Relaxed structures: CaSi2

One point defect at a time was put into CaSi2: Si vacancy; Ca vacancy; C interstitial. The perfect cell has 27 atoms. Its lattice was held, and the atoms relaxed.

CaSi2 (P-3m1), relaxed in PBEsol (GPAW):
{"group": "P-3m1", "cell": {"a": 3.879, "c": 4.816}, "sites": [["Ca", "1a", 0, 0, 0], ["Si", "2d", "1/3", "2/3", 0.5866]]}

A neutral Si vacancy in CaSi2 (P-3m1), 27-atom cell, relaxed in PBEsol (GPAW):
{"group": "R3m", "cell": {"a": 11.638, "c": 14.447}, "sites": [["Ca", "9b", 0.2182, 0.4364, 0.1142], ["Ca", "9b", 0.2205, 0.4411, 0.7738], ["Ca", "9b", 0.221, 0.4419, 0.4421], ["Si", "3a", 0, 0, 0.6355], ["Si", "3a", 0, 0, 0.9717], ["Si", "9b", 0.0906, 0.1812, 0.2669], ["Si", "9b", 0.1082, 0.5541, 0.2511], ["Si", "9b", 0.1103, 0.5551, 0.5843], ["Si", "18c", 0.0049, 0.3434, 0.9649]]}

A neutral Ca vacancy in CaSi2 (P-3m1), 27-atom cell, relaxed in PBEsol (GPAW):
{"group": "R-3m", "cell": {"a": 11.638, "c": 14.447}, "sites": [["Ca", "6c", 0, 0, 0.3332], ["Ca", "18f", 0, 0.3319, 0], ["Si", "18h", 0.1106, 0.2211, 0.193], ["Si", "18h", 0.1107, 0.2215, 0.8647], ["Si", "18h", 0.111, 0.5555, 0.1952]]}

A neutral C interstitial in CaSi2 (P-3m1), 27-atom cell, relaxed in PBEsol (GPAW):
{"group": "C2/m", "cell": {"a": 11.744, "b": 11.638, "c": 8.267, "beta": 90.73}, "sites": [["C", "2b", 0, 0.5, 0], ["Ca", "2a", 0, 0, 0], ["Ca", "4g", 0, 0.2909, 0], ["Ca", "4i", 0.1419, 0.5, 0.2885], ["Ca", "8j", 0.1641, 0.1668, 0.3481], ["Si", "4i", 0.0299, 0, 0.6389], ["Si", "4i", 0.1454, 0.5, 0.646], ["Si", "4i", 0.1456, 0.5, 0.9317], ["Si", "8j", 0.0351, 0.3254, 0.6375], ["Si", "8j", 0.1489, 0.16, 0.7056], ["Si", "8j", 0.2168, 0.1521, 0.9836]]}
